Relaxed structures: MnFePtNi3

Films of MnFePtNi3 with (110) faces were cut to different thicknesses. Each has the bulk's composition, and bare surfaces. The in-plane lattice was held at the bulk's, and all atoms relaxed.

The (110) surface of MnFePtNi3 (P4mm), 3.7 Å film, spin-polarized, relaxed in PBEsol:
12
Lattice="10.3386 0 0 0 3.7067 0 0 0 14.8534" pbc="T T F"
Mn 6.995 1.853 6.405
Fe 10.298 1.853 6.417
Pt 3.374 1.853 6.481
Ni 1.503 0 6.643
Ni 8.748 0 6.642
Ni 5.266 0 6.689
Ni 1.503 1.853 8.211
Ni 5.266 1.853 8.164
Ni 8.748 1.853 8.211
Pt 3.374 0 8.372
Mn 6.995 0 8.448
Fe 10.298 0 8.437

The (110) surface of MnFePtNi3 (P4mm), 5.6 Å film, spin-polarized, relaxed in PBEsol:
18
Lattice="10.3386 0 0 0 3.7067 0 0 0 16.7067" pbc="T T F"
Mn 6.909 1.853 6.312
Pt 3.485 1.853 6.469
Ni 8.616 0 6.619
Ni 1.582 0 6.657
Ni 5.305 0 6.653
Fe 10.281 1.853 6.664
Pt 3.459 0 8.353
Mn 6.966 0 8.353
Fe 10.248 0 8.353
Ni 1.627 1.853 8.353
Ni 5.369 1.853 8.353
Ni 8.53 1.853 8.353
Ni 1.582 0 10.049
Fe 10.281 1.853 10.043
Ni 5.305 0 10.054
Ni 8.616 0 10.088
Pt 3.485 1.853 10.238
Mn 6.909 1.853 10.395

The (110) surface of MnFePtNi3 (P4mm), 7.4 Å film, spin-polarized, relaxed in PBEsol:
24
Lattice="10.3386 0 0 0 3.7067 0 0 0 18.5601" pbc="T T F"
Mn 6.957 1.853 6.272
Pt 3.43 1.853 6.454
Ni 5.28 0 6.614
Ni 8.692 0 6.628
Ni 1.551 0 6.73
Fe 10.292 1.853 6.672
Pt 3.487 0 8.34
Mn 6.944 0 8.295
Ni 5.362 1.853 8.298
Ni 8.54 1.853 8.337
Ni 1.604 1.853 8.377
Fe 10.231 0 8.452
Fe 10.231 1.853 10.108
Ni 1.604 0 10.184
Ni 8.54 0 10.223
Pt 3.487 1.853 10.22
Ni 5.362 0 10.262
Mn 6.944 1.853 10.266
Ni 1.551 1.853 11.83
Fe 10.292 0 11.889
Ni 5.28 1.853 11.946
Ni 8.692 1.853 11.932
Pt 3.43 0 12.106
Mn 6.957 0 12.288
